Relaxed structures: Ta5NbC6

In Ta5NbC6, one Ta atom in 10 (site 3 of 3) was replaced by Ti, Mo or Hf. All runs used one cell of 24 atoms, in which the atoms and the lattice relaxed.

Ta5NbC6 (P2/m), relaxed in PBE (VASP):
{"group": "P2/m", "cell": {"a": 5.489, "b": 3.166, "c": 7.758, "beta": 90.02}, "sites": [["C", "1b", 0, 0.5, 0], ["C", "1d", 0.5, 0, 0], ["C", "2m", 0.1688, 0, 0.3319], ["C", "2n", 0.3354, 0.5, 0.6675], ["Nb", "1f", 0, 0.5, 0.5], ["Ta", "1g", 0.5, 0, 0.5], ["Ta", "2m", 0.1655, 0, 0.8312], ["Ta", "2n", 0.3321, 0.5, 0.1662]]}

Ta5NbC6 (P2/m), relaxed in SCAN (VASP):
{"group": "P2/m", "cell": {"a": 5.452, "b": 3.146, "c": 7.709, "beta": 90.02}, "sites": [["C", "1b", 0, 0.5, 0], ["C", "1d", 0.5, 0, 0], ["C", "2m", 0.1695, 0, 0.331], ["C", "2n", 0.336, 0.5, 0.6679], ["Nb", "1f", 0, 0.5, 0.5], ["Ta", "1g", 0.5, 0, 0.5], ["Ta", "2m", 0.1655, 0, 0.8313], ["Ta", "2n", 0.3321, 0.5, 0.1661]]}

Ti substituting for Ta (site 3 of 3) in Ta5NbC6 (P2/m), 1 in 10, relaxed in PBE (VASP):
{"group": "C2/m", "cell": {"a": 10.953, "b": 6.322, "c": 9.477, "beta": 125.3}, "sites": [["C", "4g", 0, 0.2501, 0], ["C", "4i", 0.0816, 0.5, 0.3333], ["C", "4i", 0.0819, 0, 0.332], ["C", "4i", 0.2499, 0, 0.9997], ["C", "8j", 0.1651, 0.2515, 0.666], ["Nb", "4f", 0.25, 0.25, 0.5], ["Ta", "2c", 0, 0, 0.5], ["Ta", "4i", 0.1665, 0.5, 0.1673], ["Ta", "4i", 0.1681, 0, 0.1688], ["Ta", "8j", 0.0826, 0.2512, 0.8316], ["Ti", "2d", 0, 0.5, 0.5]]}

Mo substituting for Ta (site 3 of 3) in Ta5NbC6 (P2/m), 1 in 10, relaxed in PBE (VASP):
24
Lattice="0 -6.3235 0 5.4758 -3.1617 -0.0003 -0.0004 3.1617 7.7458" pbc="T T T"
C 5.464 -7.901 0.01
C 2.717 -6.319 0.02
C 5.464 -4.737 0.01
C 2.72 -3.157 0.02
Ta 3.636 -4.743 1.324
Ta 0.881 -3.157 1.308
Ta 3.636 -1.571 1.324
Ta 0.91 0.005 1.329
C 4.557 -6.319 2.572
C 1.814 -4.736 2.599
C 4.54 -3.157 2.59
C 1.814 -1.578 2.599
Mo 2.795 -6.319 3.874
Nb 5.436 -4.747 3.893
Ta 2.721 -3.157 3.885
Nb 5.436 -1.566 3.893
C 3.629 -4.727 5.19
C 0.904 -3.157 5.185
C 3.629 -1.586 5.19
C 0.906 0.005 5.177
Ta 1.816 -1.571 6.446
Ta 4.543 0.005 6.447
Ta 1.816 1.58 6.446
Ta 4.53 -3.157 6.48

Hf substituting for Ta (site 3 of 3) in Ta5NbC6 (P2/m), 1 in 10, relaxed in PBE (VASP):
{"group": "C2/m", "cell": {"a": 11.006, "b": 6.352, "c": 9.525, "beta": 125.27}, "sites": [["C", "4g", 0, 0.2492, 0], ["C", "4i", 0.247, 0.5, 0.3295], ["C", "4i", 0.2495, 0, 0.9996], ["C", "4i", 0.2499, 0.5, 0.6683], ["C", "8j", 0.0016, 0.253, 0.6698], ["Hf", "2c", 0, 0, 0.5], ["Nb", "4f", 0.25, 0.25, 0.5], ["Ta", "2d", 0, 0.5, 0.5], ["Ta", "4i", 0.0005, 0.5, 0.1663], ["Ta", "4i", 0.0012, 0, 0.1674], ["Ta", "8j", 0.2489, 0.2498, 0.1659]]}

Hf substituting for Ta (site 3 of 3) in Ta5NbC6 (P2/m), 1 in 10, relaxed in SCAN (VASP):
{"group": "C2/m", "cell": {"a": 10.935, "b": 6.31, "c": 9.465, "beta": 125.27}, "sites": [["C", "4g", 0, 0.2492, 0], ["C", "4i", 0.247, 0.5, 0.3287], ["C", "4i", 0.2495, 0, 0.9996], ["C", "4i", 0.25, 0.5, 0.6692], ["C", "8j", 0.0021, 0.2529, 0.6702], ["Hf", "2c", 0, 0, 0.5], ["Nb", "4f", 0.25, 0.25, 0.5], ["Ta", "2d", 0, 0.5, 0.5], ["Ta", "4i", 0.0006, 0.5, 0.1664], ["Ta", "4i", 0.0011, 0, 0.1672], ["Ta", "8j", 0.2488, 0.2498, 0.1657]]}
